Relaxed structures: Na2PdS2

In Na2PdS2, one Na atom in 12 (7-fold site) was replaced by Ca, Cd or Pb. All runs used one cell of 30 atoms, in which the atoms and the lattice relaxed.

Na2PdS2 (Cmc21), relaxed in r2SCAN:
{"group": "Cmc2_1", "cell": {"a": 3.553, "b": 10.326, "c": 10.866}, "sites": [["Na", "4a", 0, 0.068, 0.4989], ["Na", "4a", 0, 0.3268, 0.2886], ["Pd", "4a", 0, 0.366, 0.6246], ["S", "4a", 0, 0.046, 0.2414], ["S", "4a", 0, 0.2202, 0.0057]]}

Na2PdS2 (Cmc21), relaxed in r2SCAN+SOC:
{"group": "Cmc2_1", "cell": {"a": 3.552, "b": 10.327, "c": 10.868}, "sites": [["Na", "4a", 0, 0.068, 0.4989], ["Na", "4a", 0, 0.3268, 0.2886], ["Pd", "4a", 0, 0.366, 0.6246], ["S", "4a", 0, 0.046, 0.2415], ["S", "4a", 0, 0.2203, 0.0057]]}

Ca substituting for Na (7-fold site) in Na2PdS2 (Cmc21), 1 in 12, relaxed in r2SCAN:
30
Lattice="5.3676 -5.1217 0.0204 -5.3676 -5.1217 0.0204 0 0.0429 -10.925" pbc="T T T"
Na 0.079 -9.506 -10.875
Na -1.868 -4.385 -10.895
Ca 1.789 -4.382 -10.897
Na -1.766 -1.779 -8.557
Na -0.023 -6.901 -8.537
Na 1.789 -1.708 -8.514
S -0.002 -9.765 -8.074
S -1.787 -4.644 -8.095
S 1.789 -4.648 -8.101
Pd -3.578 -3.733 -6.824
Pd -0.002 -3.728 -6.827
Pd 3.58 -3.728 -6.827
S 0.002 -7.958 -5.513
S -1.791 -2.837 -5.534
S 1.789 -2.837 -5.534
Na -1.794 -5.781 -5.421
Na 1.789 -5.776 -5.412
Na 0.005 -0.66 -5.441
Na 1.789 -8.455 -3.159
Na -1.767 -8.438 -3.2
Na -0.023 -3.316 -3.22
S -1.802 -5.574 -2.614
S 1.789 -5.516 -2.583
S 0.013 -0.453 -2.635
Pd -3.578 -6.521 -1.342
Pd -0.014 -6.485 -1.328
Pd 3.592 -6.485 -1.328
S -1.795 -7.42 -0.019
S 1.789 -7.314 0.026
S 0.006 -2.299 -0.039

Ca substituting for Na (7-fold site) in Na2PdS2 (Cmc21), 1 in 12, relaxed in PBEsol:
30
Lattice="5.3406 -5.1125 0.0219 -5.3406 -5.1125 0.0219 0 0.0463 -10.8615" pbc="T T T"
Na 0.08 -9.465 -10.815
Na -1.86 -4.353 -10.836
Ca 1.78 -4.342 -10.839
Na -0.023 -6.853 -8.472
Na -1.757 -1.74 -8.494
Na 1.78 -1.678 -8.458
S -1.779 -4.594 -8.052
S 1.78 -4.594 -8.061
S -0.001 -9.707 -8.03
Pd -3.56 -3.723 -6.785
Pd -0.001 -3.717 -6.789
Pd 3.561 -3.717 -6.789
S 0.003 -7.977 -5.479
S -1.783 -2.864 -5.501
S 1.78 -2.865 -5.499
Na -1.785 -5.793 -5.397
Na 1.78 -5.786 -5.383
Na 0.005 -0.68 -5.419
Na -1.755 -8.449 -3.17
Na -0.026 -3.337 -3.192
Na 1.78 -8.464 -3.134
S -1.791 -5.604 -2.593
S 0.011 -0.492 -2.615
S 1.78 -5.531 -2.55
Pd -3.56 -6.522 -1.335
Pd -0.01 -6.47 -1.31
Pd 3.571 -6.47 -1.31
S 0.005 -2.272 -0.051
S -1.785 -7.384 -0.029
S 1.78 -7.259 0.03

Ca substituting for Na (7-fold site) in Na2PdS2 (Cmc21), 1 in 12, relaxed in r2SCAN+SOC:
30
Lattice="5.3668 -5.1231 0.0212 -5.3668 -5.1231 0.0212 0 0.0447 -10.9256" pbc="T T T"
Na 0.078 -9.507 -10.875
Na -1.867 -4.384 -10.896
Ca 1.789 -4.381 -10.898
Na -1.766 -1.779 -8.561
Na -0.023 -6.902 -8.539
Na 1.789 -1.708 -8.516
S -0.002 -9.767 -8.072
S -1.787 -4.644 -8.094
S 1.789 -4.649 -8.099
Pd -3.578 -3.733 -6.824
Pd -0.002 -3.727 -6.827
Pd 3.58 -3.727 -6.827
S 0.002 -7.959 -5.513
S -1.791 -2.836 -5.534
S 1.789 -2.836 -5.535
Na -1.794 -5.781 -5.419
Na 1.789 -5.777 -5.41
Na 0.005 -0.658 -5.44
Na 1.789 -8.456 -3.156
Na -1.766 -8.44 -3.197
Na -0.023 -3.317 -3.218
S -1.802 -5.575 -2.614
S 1.789 -5.516 -2.583
S 0.013 -0.452 -2.635
Pd -3.578 -6.523 -1.341
Pd -0.014 -6.486 -1.327
Pd 3.592 -6.486 -1.327
S -1.795 -7.422 -0.016
S 1.789 -7.316 0.028
S 0.006 -2.299 -0.038

Cd substituting for Na (7-fold site) in Na2PdS2 (Cmc21), 1 in 12, relaxed in r2SCAN (doubtful):
30
Lattice="5.3531 -5.1451 0.0332 -5.3531 -5.1451 0.0332 0 0.0676 -10.7712" pbc="T T T"
Na 0.024 -9.531 -10.698
S 1.784 -7.346 -10.716
Na -1.809 -4.386 -10.731
Cd 1.784 -4.393 -10.72
Na -1.767 -1.758 -8.475
Na 1.784 -1.728 -8.469
Na -0.018 -6.903 -8.442
S -1.796 -4.656 -7.98
S 1.784 -4.637 -8.048
S 0.012 -9.801 -7.947
Pd -0.005 -3.725 -6.753
Pd 3.574 -3.725 -6.753
Pd -3.569 -3.729 -6.717
S 1.784 -2.842 -5.461
S -0.003 -7.968 -5.41
S -1.781 -2.823 -5.444
Na 0.014 -0.65 -5.366
Na -1.798 -5.795 -5.333
Na 1.784 -5.778 -5.319
Na -1.76 -8.451 -3.074
Na -0.025 -3.306 -3.107
Na 1.784 -8.481 -3.037
S 0.007 -0.432 -2.581
S -1.791 -5.577 -2.548
S 1.784 -5.484 -2.479
Pd -3.569 -6.528 -1.309
Pd -0.001 -6.501 -1.248
Pd 3.569 -6.501 -1.248
S 0.051 -2.364 -0.05
S -1.836 -7.509 -0.017

Cd substituting for Na (7-fold site) in Na2PdS2 (Cmc21), 1 in 12, relaxed in PBEsol:
30
Lattice="5.3262 -5.1335 0.0347 -5.3262 -5.1335 0.0347 0 0.0709 -10.7173" pbc="T T T"
S 1.775 -7.29 -10.656
Na -1.796 -4.353 -10.683
Cd 1.775 -4.363 -10.674
Na 0.021 -9.487 -10.648
Na -0.018 -6.849 -8.387
Na -1.758 -1.715 -8.422
Na 1.775 -1.695 -8.426
S 1.775 -4.58 -8.015
S 0.015 -9.734 -7.909
S -1.791 -4.601 -7.943
Pd -3.551 -3.714 -6.68
Pd -0.005 -3.711 -6.723
Pd 3.556 -3.711 -6.723
S -0.005 -7.981 -5.378
S 1.775 -2.868 -5.435
S -1.77 -2.847 -5.413
Na -1.789 -5.802 -5.314
Na 1.775 -5.785 -5.295
Na 0.013 -0.668 -5.349
Na -0.023 -3.328 -3.081
Na -1.752 -8.462 -3.046
Na 1.775 -8.489 -3.011
S 0.001 -0.47 -2.566
S -1.776 -5.603 -2.532
S 1.775 -5.51 -2.45
Pd -3.551 -6.519 -1.304
Pd -0.002 -6.489 -1.232
Pd 3.553 -6.489 -1.232
S 0.053 -2.331 -0.055
S -1.828 -7.465 -0.021

Cd substituting for Na (7-fold site) in Na2PdS2 (Cmc21), 1 in 12, relaxed in r2SCAN+SOC:
30
Lattice="5.3526 -5.1465 0.0334 -5.3526 -5.1465 0.0334 0 0.0681 -10.771" pbc="T T T"
Na 0.024 -9.533 -10.697
S 1.784 -7.347 -10.715
Na -1.809 -4.386 -10.731
Cd 1.784 -4.394 -10.72
Na -1.766 -1.758 -8.475
Na 1.784 -1.729 -8.47
Na -0.018 -6.905 -8.442
S -1.796 -4.658 -7.98
S 1.784 -4.639 -8.048
S 0.012 -9.804 -7.946
Pd -0.005 -3.726 -6.753
Pd 3.574 -3.726 -6.753
Pd -3.568 -3.73 -6.717
S 1.784 -2.842 -5.461
S -0.003 -7.969 -5.41
S -1.781 -2.823 -5.443
Na 0.014 -0.65 -5.365
Na -1.798 -5.797 -5.332
Na 1.784 -5.78 -5.318
Na -1.759 -8.454 -3.073
Na -0.025 -3.307 -3.106
Na 1.784 -8.482 -3.037
S 0.007 -0.431 -2.581
S -1.791 -5.577 -2.547
S 1.784 -5.485 -2.48
Pd -3.568 -6.529 -1.309
Pd 0 -6.502 -1.247
Pd 3.568 -6.502 -1.247
S 0.051 -2.366 -0.051
S -1.836 -7.512 -0.017

Pb substituting for Na (7-fold site) in Na2PdS2 (Cmc21), 1 in 12, relaxed in r2SCAN:
30
Lattice="5.3573 -5.1733 0.0044 -5.3573 -5.1733 0.0044 0 0.0095 -11.0069" pbc="T T T"
Na 0.009 -9.623 -10.979
Pb 1.786 -4.45 -10.967
Na -1.795 -4.45 -10.984
Na -0.011 -7.004 -8.628
Na -1.775 -1.831 -8.632
Na 1.786 -1.734 -8.553
S -1.771 -4.705 -8.153
S -0.015 -9.878 -8.148
S 1.786 -4.74 -8.101
Pd -3.572 -3.797 -6.883
Pd 0.002 -3.788 -6.869
Pd 3.569 -3.788 -6.869
S 0.001 -8.07 -5.585
S -1.787 -2.896 -5.59
S 1.786 -2.879 -5.577
Na -1.779 -5.86 -5.472
Na 1.786 -5.893 -5.501
Na -0.006 -0.686 -5.477
Na -1.777 -8.539 -3.261
Na -0.009 -3.366 -3.266
Na 1.786 -8.58 -3.208
S 1.786 -5.671 -2.742
S -1.784 -5.638 -2.652
S -0.002 -0.465 -2.657
Pd 0.014 -6.555 -1.379
Pd 3.558 -6.555 -1.379
Pd -3.572 -6.53 -1.36
S 1.786 -7.502 -0.057
S -1.777 -7.383 -0.023
S -0.009 -2.209 -0.027

Pb substituting for Na (7-fold site) in Na2PdS2 (Cmc21), 1 in 12, relaxed in PBEsol:
30
Lattice="5.3335 -5.163 0.0086 -5.3335 -5.163 0.0086 0 0.0183 -10.9374" pbc="T T T"
Na 0.009 -9.573 -10.906
Na -1.787 -4.41 -10.915
Pb 1.778 -4.422 -10.907
Na -0.012 -6.949 -8.556
Na -1.766 -1.786 -8.565
Na 1.778 -1.707 -8.502
S -0.013 -9.813 -8.094
S -1.765 -4.65 -8.102
S 1.778 -4.681 -8.057
Pd -3.556 -3.783 -6.835
Pd 0.003 -3.772 -6.826
Pd 3.553 -3.772 -6.826
S 0.001 -8.083 -5.541
Na 1.778 -5.895 -5.47
S -1.779 -2.92 -5.549
S 1.778 -2.907 -5.537
Na -0.007 -0.705 -5.451
Na -1.771 -5.868 -5.443
Na 1.778 -8.585 -3.173
Na -1.769 -8.546 -3.214
Na -0.009 -3.383 -3.223
S 1.778 -5.692 -2.71
S -1.776 -5.662 -2.627
S -0.002 -0.499 -2.636
Pd 0.013 -6.533 -1.358
Pd 3.542 -6.533 -1.358
Pd -3.556 -6.525 -1.347
S 1.778 -7.441 -0.05
S -1.767 -7.347 -0.034
S -0.011 -2.184 -0.042

Pb substituting for Na (7-fold site) in Na2PdS2 (Cmc21), 1 in 12, relaxed in r2SCAN+SOC:
30
Lattice="5.3525 -5.1852 0.0027 -5.3525 -5.1852 0.0027 0 0.0058 -10.9984" pbc="T T T"
Na -0.005 -9.647 -10.976
Na -1.78 -4.462 -10.979
Pb 1.784 -4.474 -10.935
Na -0.012 -7.022 -8.633
Na -1.772 -1.837 -8.636
Na 1.784 -1.739 -8.556
S -0.015 -9.901 -8.146
S 1.784 -4.754 -8.089
S -1.769 -4.715 -8.148
Pd -3.568 -3.808 -6.879
Pd 0.002 -3.798 -6.864
Pd 3.566 -3.798 -6.864
S 0.001 -8.09 -5.584
S -1.785 -2.905 -5.586
S 1.784 -2.886 -5.572
Na -1.776 -5.875 -5.468
Na 1.784 -5.913 -5.501
Na -0.008 -0.69 -5.47
Na -1.78 -8.562 -3.247
Na 1.784 -8.597 -3.201
Na -0.004 -3.377 -3.25
S 1.784 -5.699 -2.757
S -1.779 -5.646 -2.651
S -0.005 -0.461 -2.654
Pd 0.017 -6.568 -1.38
Pd 3.551 -6.568 -1.38
Pd -3.568 -6.534 -1.364
S 1.784 -7.532 -0.068
S -1.78 -7.399 -0.035
S -0.004 -2.214 -0.038
